Crystal record: SnZrVS6 (P3m1)

This crystal was modelled from HfZrVS6 (P3m1; itself made from HfS2 by substitution) by replacing Hf by Sn.

The geometry is from rev-vdW-DF2 (VASP, 500 eV cutoff) under symmetry constraints. Values from the machine-learned potential PET-OMat-S+D3(BJ) follow a separate relaxation.

Computing times, on virtual CPUs of a shared Intel Xeon server
Method | k-points | One run
rev-vdW-DF2 (VASP) | 11×11×2 | 2.7 min on 12 CPUs
r2SCAN+rVV10 (VASP) | 11×11×2 | 48 min on 2 CPUs
HSE06 (VASP) | 6×6×1 | 14 min on 16 CPUs
PET-OMat-S+D3(BJ) | n/a | under 1 s on 1 CPU
One run is the wall time to compute the 9-atom cell from scratch, at fixed geometry with those k-points, plus any analysis of its bands, orbitals and charges, which differs between methods.

A machine-learned potential finds that this structure, once disturbed, distorts and gains at least 10 meV per atom. The formation energy's elemental references include the S8 molecule. The spins were started parallel, and another order may lie lower.

The crystal is trigonal (P3m1). Its primitive cell in POSCAR format:
SnZrVS6
1.0
1.7768 3.0775 0
1.7768 -3.0775 0
0 0 -17.1698
S V Zr Sn
6 1 1 1
Direct
0.6667 0.3333 0.25
0.3333 0.6667 0.0814
0.6667 0.3333 0.5915
0.3333 0.6667 0.428
0.6667 0.3333 0.9058
0.3333 0.6667 0.7433
0 0 0.6674
0 0 0.9936
0 0 0.339

Zr has 6 S at 2.55 Å; V has 6 S at 2.43 Å; Sn has 6 S at 2.56 Å.

At 0 K, PET-OMat-S+D3(BJ) finds it unstable, with imaginary vibration in a supercell of 36 atoms (down to 165i cm⁻¹).

Formation energy (eV/atom): rev-vdW-DF2 gives −1.012, PET-OMat-S+D3(BJ) gives −0.987
Spin moment per atom (μB): rev-vdW-DF2 gives 0.11
Volume per atom (Å³): rev-vdW-DF2 gives 20.86, PET-OMat-S+D3(BJ) gives 20.38
Bulk modulus (GPa): PET-OMat-S+D3(BJ) gives 40

It has no band gap in rev-vdW-DF2.